Cs6Ba3FeSb4 (P63/mmc)

The starting structure is that of Cs6K3AlSb4 (P63/mmc), with Al replaced by Fe, and K replaced by Ba.

Method
VASP relaxed the atoms and the lattice in PBE, with PBE PAW potentials (Fe_pv, Sb, Cs_sv, Ba_sv_GW), a 520 eV cutoff, Gaussian smearing of 0.1 eV and 3×3×2 k-points along the computed cell's own vectors. The spins are collinear and spin–orbit coupling is left out, so no moment has an orbital part. An atom's moment is the part within a sphere round it, so the atoms' moments needn't add up to the cell's. In a test, such moments on V to Ni lay typically 0.2 to 0.4 μB from measured ordered moments. In a test, a search of spin orders like the one below ended with antiparallel spins for three in four known antiferromagnets, and with parallel ones for seven in eight ferromagnets.

Computing times, on virtual CPUs of a shared server
Method | k-points | Work | Runs | Total CPU time
PBE (VASP) | 3×3×2 | 1 cell of 28 atoms, relaxed | 3 | 4.9 h
A total includes any relaxation, mostly from another method's geometry, and further runs for band edges, spin states, other properties or references, whose cells and meshes can differ.

The PBE formation energy is against the pure elements, each relaxed by the same method, and has no fitted corrections. In a test on known compounds, such values lay typically 0.05 eV per atom from measured enthalpies, and over 0.18 in one case of ten. It doesn't show whether the crystal is stable against other compounds.

Structure
The crystal is hexagonal, P63/mmc (No. 194), with a = 11.151 Å, c = 11.658 Å. These and the sites are of the conventional cell, and the computed one has 28 atoms.

Element | Site | Position | Spin moment in PBE (μB)
Fe | 2c | 1/3, 2/3, 1/4 | 2.84
Sb | 2a | 0, 0, 0 | 0.01
Sb | 6h | 0.0590, 0.5295, 1/4 | 0.01
Cs | 12k | 0.4337, 0.2169, 0.0499 | −0.01
Ba | 6h | 0.1286, 0.2572, 1/4 | −0.03

Results
Property | Method and value
Net spin moment of the 28-atom cell | PBE gives 4.26 μB
Formation energy | PBE gives −0.387 eV/atom
Volume | PBE gives 44.83 Å³ per atom

In PBE the state given has parallel spins, and no gap or one of under 0.1 eV. Its spins started with sizes of 3 μB on Fe. The crystal was first relaxed from a start with parallel spins, and one other pattern of signs was then tried at that geometry. The first state is the one given. The other had antiparallel spins that cancel, and lay 54 meV per atom of Fe above it. An order that wasn't tried may lie lower. The relaxation kept the symmetry of the atoms and their starting spins. Any distortions of under 0.02 Å were then averaged out.